Crystal record: Fe2NiAg (P3m1)

Fe2NiAg was derived from Co2NiAg (P3m1; itself made from Co by substitution) by replacing Co by Fe.

PBEsol: plane-wave DFT (VASP), gave the structure
PET-OMat-S: machine-learned potential, relaxed for itself

Computing times, on virtual CPUs of a shared server
Method | k-points | One run
PBEsol (VASP) | 17×17×2 | 2.9 min on 6 CPUs
PET-OMat-S | n/a | under 1 s on 1 CPU
One run is the wall time to compute the 8-atom cell from scratch, at fixed geometry with those k-points, plus any analysis of its bands, orbitals and charges, which differs between methods.

A machine-learned potential finds that this structure, once disturbed, distorts and gains at least 19 meV per atom. The density of states is a broadened average over interpolated bands, and can be 20% or more from the value at the Fermi level itself. The spins were started parallel, and another order may lie lower.

Method | Formation energy (eV/atom) | Spin moment per atom (μB) | Volume per atom (Å³) | Density of states at E_F (states/eV per atom)
PBEsol | 0.276 | 1.45 | 12.55 | 0.90
PET-OMat-S | 0.265 | n/a | 13.15 | n/a

It has no band gap in PBEsol, and the states at the Fermi level are mainly Fe d and Ni d.

At 0 K, PET-OMat-S finds it unstable, with imaginary vibration at the zone centre (down to 78i cm⁻¹). In PBEsol it is unstable against its elements.

{"space_group": "P3m1 (No. 156)", "abc_angstrom": [2.596, 2.596, 17.2], "angles": [90, 90, 120], "sites": [["Fe", "1c", 0.6667, 0.3333, 0.1859], ["Fe", "1c", 0.6667, 0.3333, 0.4557], ["Fe", "1b", 0.3333, 0.6667, 0.5772], ["Fe", "1c", 0.6667, 0.3333, 0.9159], ["Ni", "1c", 0.6667, 0.3333, 0.6894], ["Ni", "1b", 0.3333, 0.6667, 0.8041], ["Ag", "1b", 0.3333, 0.6667, 0.0511], ["Ag", "1b", 0.3333, 0.6667, 0.3207]]}